Relaxed structures: YRh2Sn

Films of YRh2Sn with (10-10) faces were cut to different thicknesses. Each has the bulk's composition, and bare surfaces. Indices refer to the conventional cell of the ordered crystal (P63/mmc). The in-plane lattice was held at the bulk's, and all atoms relaxed.

YRh2Sn (P63/mmc), relaxed in PBEsol:
{"group": "P6_3/mmc", "cell": {"a": 4.44, "c": 8.848}, "sites": [["Rh", "4f", "1/3", "2/3", 0.5847], ["Sn", "2a", 0, 0, 0], ["Y", "2c", "1/3", "2/3", 0.25]]}

YRh2Sn (P63/mmc), relaxed in r2SCAN+D3(BJ):
{"group": "P6_3/mmc", "cell": {"a": 4.44, "c": 8.922}, "sites": [["Rh", "4f", "1/3", "2/3", 0.5841], ["Sn", "2a", 0, 0, 0], ["Y", "2c", "1/3", "2/3", 0.25]]}

The (10-10) surface of YRh2Sn (P63/mmc), 3.8 Å film, relaxed in r2SCAN:
8
Lattice="4.457 0 0 0 8.9972 0 0 0 15.5636" pbc="T T F"
Y 0 2.249 6.708
Rh 0 5.41 6.693
Rh 0 8.086 6.693
Sn 2.229 0 7.782
Sn 2.229 4.499 7.782
Rh 0 0.911 8.87
Rh 0 3.587 8.87
Y 0 6.748 8.856

The (10-10) surface of YRh2Sn (P63/mmc), 3.8 Å film, relaxed in PBEsol:
8
Lattice="4.4402 0 0 0 8.848 0 0 0 15.5636" pbc="T T F"
Y 0 2.212 6.694
Rh 0 5.315 6.69
Rh 0 7.957 6.69
Sn 2.22 0 7.782
Sn 2.22 4.424 7.782
Rh 0 0.891 8.874
Rh 0 3.533 8.874
Y 0 6.636 8.87

The (10-10) surface of YRh2Sn (P63/mmc), 3.8 Å film, relaxed in r2SCAN+D3(BJ):
8
Lattice="4.4396 0 0 0 8.9223 0 0 0 15.5636" pbc="T T F"
Y 0 2.231 6.705
Rh 0 5.359 6.678
Rh 0 8.024 6.678
Sn 2.22 0 7.782
Sn 2.22 4.461 7.782
Rh 0 0.898 8.885
Rh 0 3.563 8.885
Y 0 6.692 8.859

The (10-10) surface of YRh2Sn (P63/mmc), 7.7 Å film, relaxed in r2SCAN:
16
Lattice="4.457 0 0 0 8.9972 0 0 0 19.4089" pbc="T T F"
Rh 0 5.453 6.659
Rh 0 8.043 6.659
Y 0 2.249 6.895
Sn 2.229 4.635 7.681
Sn 2.229 8.86 7.681
Rh 0 0.698 9.05
Rh 0 3.8 9.05
Y 0 6.748 9.151
Y 2.229 2.249 10.258
Rh 2.229 5.197 10.359
Rh 2.229 8.299 10.359
Sn 0 0.137 11.728
Sn 0 4.362 11.728
Y 2.229 6.748 12.514
Rh 2.229 0.954 12.75
Rh 2.229 3.544 12.75

The (10-10) surface of YRh2Sn (P63/mmc), 7.7 Å film, relaxed in PBEsol:
16
Lattice="4.4402 0 0 0 8.848 0 0 0 19.4089" pbc="T T F"
Rh 0 5.352 6.669
Rh 0 7.92 6.669
Y 0 2.212 6.878
Sn 2.22 4.571 7.696
Sn 2.22 8.701 7.696
Rh 0 0.704 9.055
Rh 0 3.72 9.055
Y 0 6.636 9.158
Y 2.22 2.212 10.251
Rh 2.22 5.128 10.354
Rh 2.22 8.144 10.354
Sn 0 0.147 11.713
Sn 0 4.277 11.713
Y 2.22 6.636 12.531
Rh 2.22 0.928 12.74
Rh 2.22 3.496 12.74

The (10-10) surface of YRh2Sn (P63/mmc), 7.7 Å film, relaxed in r2SCAN+D3(BJ):
16
Lattice="4.4396 0 0 0 8.9223 0 0 0 19.4089" pbc="T T F"
Rh 0 5.396 6.645
Rh 0 7.987 6.645
Y 0 2.231 6.874
Sn 2.22 4.591 7.682
Sn 2.22 8.792 7.682
Rh 0 0.7 9.055
Rh 0 3.762 9.055
Y 0 6.692 9.141
Y 2.22 2.231 10.268
Rh 2.22 5.161 10.354
Rh 2.22 8.223 10.354
Sn 0 0.13 11.727
Sn 0 4.331 11.727
Y 2.22 6.692 12.535
Rh 2.22 0.935 12.764
Rh 2.22 3.526 12.764

The (10-10) surface of YRh2Sn (P63/mmc), 11.5 Å film, relaxed in r2SCAN:
24
Lattice="4.457 0 0 0 8.9972 0 0 0 23.2543" pbc="T T F"
Rh 0 5.444 6.621
Rh 0 8.052 6.621
Y 0 2.249 6.858
Sn 2.229 4.628 7.669
Sn 2.229 8.868 7.669
Rh 0 0.718 9.003
Rh 0 3.78 9.003
Y 0 6.748 9.094
Y 2.229 2.249 10.287
Rh 2.229 5.196 10.321
Rh 2.229 8.3 10.321
Sn 0 0 11.627
Sn 0 4.499 11.627
Rh 2.229 0.697 12.934
Rh 2.229 3.801 12.934
Y 2.229 6.748 12.967
Y 0 2.249 14.161
Rh 0 5.217 14.252
Rh 0 8.279 14.252
Sn 2.229 0.13 15.586
Sn 2.229 4.369 15.586
Y 0 6.748 16.397
Rh 0 0.945 16.633
Rh 0 3.554 16.633

The (10-10) surface of YRh2Sn (P63/mmc), 11.5 Å film, relaxed in PBEsol:
24
Lattice="4.4402 0 0 0 8.848 0 0 0 23.2543" pbc="T T F"
Rh 0 5.34 6.638
Rh 0 7.932 6.638
Y 0 2.212 6.858
Sn 2.22 4.56 7.695
Sn 2.22 8.712 7.695
Rh 0 0.715 9.025
Rh 0 3.709 9.025
Y 0 6.636 9.099
Y 2.22 2.212 10.283
Rh 2.22 5.135 10.332
Rh 2.22 8.137 10.332
Sn 0 0 11.627
Sn 0 4.424 11.627
Rh 2.22 0.711 12.923
Rh 2.22 3.713 12.923
Y 2.22 6.636 12.972
Y 0 2.212 14.156
Rh 0 5.139 14.229
Rh 0 8.133 14.229
Sn 2.22 0.136 15.559
Sn 2.22 4.288 15.559
Y 0 6.636 16.396
Rh 0 0.916 16.616
Rh 0 3.508 16.616

The (10-10) surface of YRh2Sn (P63/mmc), 11.5 Å film, relaxed in r2SCAN+D3(BJ):
24
Lattice="4.4396 0 0 0 8.9223 0 0 0 23.2543" pbc="T T F"
Rh 0 5.387 6.617
Rh 0 7.996 6.617
Y 0 2.231 6.846
Sn 2.22 4.583 7.679
Sn 2.22 8.8 7.679
Rh 0 0.718 9.016
Rh 0 3.743 9.016
Y 0 6.692 9.092
Y 2.22 2.231 10.297
Rh 2.22 5.166 10.324
Rh 2.22 8.217 10.324
Sn 0 0 11.627
Sn 0 4.461 11.627
Rh 2.22 0.705 12.93
Rh 2.22 3.756 12.93
Y 2.22 6.692 12.957
Y 0 2.231 14.162
Rh 0 5.18 14.238
Rh 0 8.204 14.238
Sn 2.22 0.122 15.575
Sn 2.22 4.339 15.575
Y 0 6.692 16.408
Rh 0 0.926 16.637
Rh 0 3.535 16.637
